Relaxed structures: MoSeTe

Biaxial strain was applied to MoSeTe in the (0001) plane. Positive strain is tensile. Indices refer to the conventional cell of the ordered crystal (R3m). The atoms and the rest of the lattice relaxed, so that the only stress is the imposed one.

MoSeTe (R3m), relaxed in rev-vdW-DF2 (Quantum ESPRESSO):
{"group": "R3m", "cell": {"a": 3.425, "c": 20.249}, "sites": [["Mo", "3a", 0, 0, 0.0003], ["Se", "3a", 0, 0, 0.7464], ["Te", "3a", 0, 0, 0.5744]]}

MoSeTe (R3m), relaxed in vdW-DF-cx (VASP):
{"group": "R3m", "cell": {"a": 3.398, "c": 19.969}, "sites": [["Mo", "3a", 0, 0, 0.9998], ["Se", "3a", 0, 0, 0.2522], ["Te", "3a", 0, 0, 0.4269]]}

MoSeTe (R3m), relaxed in r2SCAN+rVV10 (VASP):
{"group": "R3m", "cell": {"a": 3.43, "c": 20.369}, "sites": [["Mo", "3a", 0, 0, 0.9999], ["Se", "3a", 0, 0, 0.2546], ["Te", "3a", 0, 0, 0.4244]]}

MoSeTe (R3m), -3% biaxial strain in the (0001) plane, relaxed in rev-vdW-DF2 (Quantum ESPRESSO):
{"group": "R3m", "cell": {"a": 3.323, "c": 20.66}, "sites": [["Mo", "3a", 0, 0, 0.0004], ["Se", "3a", 0, 0, 0.7466], ["Te", "3a", 0, 0, 0.5742]]}

MoSeTe (R3m), -3% biaxial strain in the (0001) plane, relaxed in vdW-DF-cx (VASP):
{"group": "R3m", "cell": {"a": 3.296, "c": 20.398}, "sites": [["Mo", "3a", 0, 0, 0.9997], ["Se", "3a", 0, 0, 0.2521], ["Te", "3a", 0, 0, 0.4271]]}

MoSeTe (R3m), -3% biaxial strain in the (0001) plane, relaxed in r2SCAN+rVV10 (VASP):
{"group": "R3m", "cell": {"a": 3.327, "c": 20.781}, "sites": [["Mo", "3a", 0, 0, 0.9999], ["Se", "3a", 0, 0, 0.2545], ["Te", "3a", 0, 0, 0.4246]]}

MoSeTe (R3m), -1.5% biaxial strain in the (0001) plane, relaxed in rev-vdW-DF2 (Quantum ESPRESSO):
{"group": "R3m", "cell": {"a": 3.374, "c": 20.46}, "sites": [["Mo", "3a", 0, 0, 0.0003], ["Se", "3a", 0, 0, 0.7464], ["Te", "3a", 0, 0, 0.5743]]}

MoSeTe (R3m), -1.5% biaxial strain in the (0001) plane, relaxed in vdW-DF-cx (VASP):
{"group": "R3m", "cell": {"a": 3.347, "c": 20.183}, "sites": [["Mo", "3a", 0, 0, 0.0002], ["Se", "3a", 0, 0, 0.7478], ["Te", "3a", 0, 0, 0.573]]}

MoSeTe (R3m), -1.5% biaxial strain in the (0001) plane, relaxed in r2SCAN+rVV10 (VASP):
{"group": "R3m", "cell": {"a": 3.378, "c": 20.576}, "sites": [["Mo", "3a", 0, 0, 0.0001], ["Se", "3a", 0, 0, 0.7454], ["Te", "3a", 0, 0, 0.5755]]}

MoSeTe (R3m), +1.5% biaxial strain in the (0001) plane, relaxed in rev-vdW-DF2 (Quantum ESPRESSO):
{"group": "R3m", "cell": {"a": 3.477, "c": 20.038}, "sites": [["Mo", "3a", 0, 0, 0.0003], ["Se", "3a", 0, 0, 0.7463], ["Te", "3a", 0, 0, 0.5744]]}

MoSeTe (R3m), +1.5% biaxial strain in the (0001) plane, relaxed in vdW-DF-cx (VASP):
{"group": "R3m", "cell": {"a": 3.449, "c": 19.76}, "sites": [["Mo", "3a", 0, 0, 0.0002], ["Se", "3a", 0, 0, 0.7478], ["Te", "3a", 0, 0, 0.5731]]}

MoSeTe (R3m), +1.5% biaxial strain in the (0001) plane, relaxed in r2SCAN+rVV10 (VASP):
{"group": "R3m", "cell": {"a": 3.481, "c": 20.164}, "sites": [["Mo", "3a", 0, 0, 0.0001], ["Se", "3a", 0, 0, 0.7453], ["Te", "3a", 0, 0, 0.5757]]}

MoSeTe (R3m), +3% biaxial strain in the (0001) plane, relaxed in rev-vdW-DF2 (Quantum ESPRESSO):
{"group": "R3m", "cell": {"a": 3.528, "c": 19.83}, "sites": [["Mo", "3a", 0, 0, 0.0003], ["Se", "3a", 0, 0, 0.7463], ["Te", "3a", 0, 0, 0.5744]]}

MoSeTe (R3m), +3% biaxial strain in the (0001) plane, relaxed in vdW-DF-cx (VASP):
{"group": "R3m", "cell": {"a": 3.5, "c": 19.546}, "sites": [["Mo", "3a", 0, 0, 0.0002], ["Se", "3a", 0, 0, 0.7478], ["Te", "3a", 0, 0, 0.5731]]}

MoSeTe (R3m), +3% biaxial strain in the (0001) plane, relaxed in r2SCAN+rVV10 (VASP):
{"group": "R3m", "cell": {"a": 3.533, "c": 19.96}, "sites": [["Mo", "3a", 0, 0, 0.0001], ["Se", "3a", 0, 0, 0.7453], ["Te", "3a", 0, 0, 0.5757]]}

MoSeTe (R3m), +3% biaxial strain in the (0001) plane, other dimensions held, relaxed in rev-vdW-DF2 (Quantum ESPRESSO):
{"group": "R3m", "cell": {"a": 3.528, "c": 20.248}, "sites": [["Mo", "3a", 0, 0, 0.0002], ["Se", "3a", 0, 0, 0.7448], ["Te", "3a", 0, 0, 0.5761]]}

MoSeTe (R3m), +3% biaxial strain in the (0001) plane, other dimensions held, relaxed in vdW-DF-cx (VASP):
{"group": "R3m", "cell": {"a": 3.5, "c": 19.971}, "sites": [["Mo", "3a", 0, 0, 0.0001], ["Se", "3a", 0, 0, 0.7461], ["Te", "3a", 0, 0, 0.5748]]}

MoSeTe (R3m), +3% biaxial strain in the (0001) plane, other dimensions held, relaxed in r2SCAN+rVV10 (VASP):
{"group": "R3m", "cell": {"a": 3.533, "c": 20.37}, "sites": [["Mo", "3a", 0, 0, 0], ["Se", "3a", 0, 0, 0.7438], ["Te", "3a", 0, 0, 0.5773]]}
